Hexagonal Na3Gd3IrAs4 from first principles

The starting structure is that of Na3Ca3InP4 (P63mc), with Ca replaced by Gd, P replaced by As, and In replaced by Ir.

Method
VASP relaxed the atoms and the lattice in PBE+U, with PBE PAW potentials (Na_pv, As, Gd, Ir), a 520 eV cutoff, Gaussian smearing of 0.1 eV, U = 6 eV on Gd f and 3×3×4 k-points along the computed cell's own vectors. The spins are collinear and spin–orbit coupling is left out, so no moment has an orbital part. An atom's moment is the part within a sphere round it, so the atoms' moments needn't add up to the cell's. In a test, a search of spin orders like the one below ended with antiparallel spins for three in four known antiferromagnets, and with parallel ones for seven in eight ferromagnets.

Computing times, on virtual CPUs of a shared Intel Xeon server
Method | k-points | Work | Runs | Total CPU time
PBE+U (VASP) | 3×3×4 | 1 cell of 22 atoms, relaxed | 7 | 19 h
A total includes any relaxation, mostly from another method's geometry, and further runs for band edges, spin states, other properties or references, whose cells and meshes can differ.

The PBE+U formation energy is against the pure elements, each relaxed by the same method, and has no fitted corrections. In a test on known compounds, such values lay typically 0.05 eV per atom from measured enthalpies, and over 0.18 in one case of ten. It doesn't show whether the crystal is stable against other compounds.

Structure
The crystal is hexagonal, P63mc (No. 186), with a = 9.403 Å, c = 6.899 Å. These and the sites are of the conventional cell, and the computed one has 22 atoms.

Element | Site | Position | Spin moment in PBE+U (μB)
Na | 6c | 0.1301, 0.2602, 0.0575 | 0.00
As | 6c | 0.1875, 0.3749, 0.4778 | −0.04
As | 2b | 1/3, 2/3, 0.0181 | −0.06
Gd | 6c | 0.5193, 0.0385, 0.2343 | 6.98
Ir | 2b | 1/3, 2/3, 0.3820 | 0.00

Results
Net spin moment of the 22-atom cell: PBE+U gives 43.80 μB
Formation energy: PBE+U gives −0.759 eV/atom
Volume: PBE+U gives 24.01 Å³ per atom

In PBE+U the state given has parallel spins, and no gap or one of under 0.1 eV. Its spins started with sizes of 7 μB on Gd. The crystal was first relaxed from a start with parallel spins, and two other patterns of signs were then tried at that geometry. The first state is the one given. The nearest other had antiparallel spins that don't cancel, with a net moment of 14.70 μB for this cell, and lay 12 meV per atom of Gd above it. An order that wasn't tried may lie lower. The relaxation kept the symmetry of the atoms and their starting spins. Any distortions of under 0.02 Å were then averaged out.